Relaxed structures: GaS

One point defect at a time was put into strained GaS: S vacancy; Ga vacancy. The perfect cell has 32 atoms. Its lattice was held, and the atoms relaxed.

GaS (P63/mmc), under +1% of biaxial strain in the (0001) plane, relaxed in PBE+D3(BJ) (GPAW):
{"group": "P6_3/mmc", "cell": {"a": 3.642, "c": 15.371}, "sites": [["Ga", "4f", "1/3", "2/3", 0.6701], ["S", "4f", "1/3", "2/3", 0.0997]]}

A neutral S vacancy in GaS (P63/mmc), under +1% of biaxial strain in the (0001) plane, 32-atom cell, relaxed in PBE+D3(BJ) (GPAW):
{"group": "P3m1", "cell": {"a": 7.284, "c": 15.371}, "sites": [["Ga", "1a", 0, 0, 0.1694], ["Ga", "1a", 0, 0, 0.3292], ["Ga", "1c", "2/3", "1/3", 0.6743], ["Ga", "1c", "2/3", "1/3", 0.8338], ["Ga", "3d", 0.0002, 0.5001, 0.1678], ["Ga", "3d", 0.0004, 0.5002, 0.3279], ["Ga", "3d", 0.1528, 0.3056, 0.8336], ["Ga", "3d", 0.1639, 0.3278, 0.6715], ["S", "1a", 0, 0, 0.5965], ["S", "1c", "2/3", "1/3", 0.0978], ["S", "1c", "2/3", "1/3", 0.3981], ["S", "3d", 0.0032, 0.5016, 0.8998], ["S", "3d", 0.1659, 0.3317, 0.0976], ["S", "3d", 0.1671, 0.3341, 0.3989], ["S", "3d", 0.5002, 0.0004, 0.6032]]}

A neutral Ga vacancy in GaS (P63/mmc), under +1% of biaxial strain in the (0001) plane, 32-atom cell, spin-polarized, relaxed in PBE+D3(BJ) (GPAW):
{"group": "P3m1", "cell": {"a": 7.284, "c": 15.371}, "sites": [["Ga", "1a", 0, 0, 0.1119], ["Ga", "1c", "2/3", "1/3", 0.6676], ["Ga", "1c", "2/3", "1/3", 0.8278], ["Ga", "3d", 0.0134, 0.5067, 0.3478], ["Ga", "3d", 0.1657, 0.3315, 0.6683], ["Ga", "3d", 0.1672, 0.3345, 0.8292], ["Ga", "3d", 0.5074, 0.0147, 0.1847], ["S", "1a", 0, 0, 0.5972], ["S", "1a", 0, 0, 0.9016], ["S", "1c", "2/3", "1/3", 0.1023], ["S", "1c", "2/3", "1/3", 0.4049], ["S", "3d", 0.0012, 0.5006, 0.5987], ["S", "3d", 0.151, 0.302, 0.3877], ["S", "3d", 0.1775, 0.3549, 0.1029], ["S", "3d", 0.5005, 0.001, 0.8997]]}
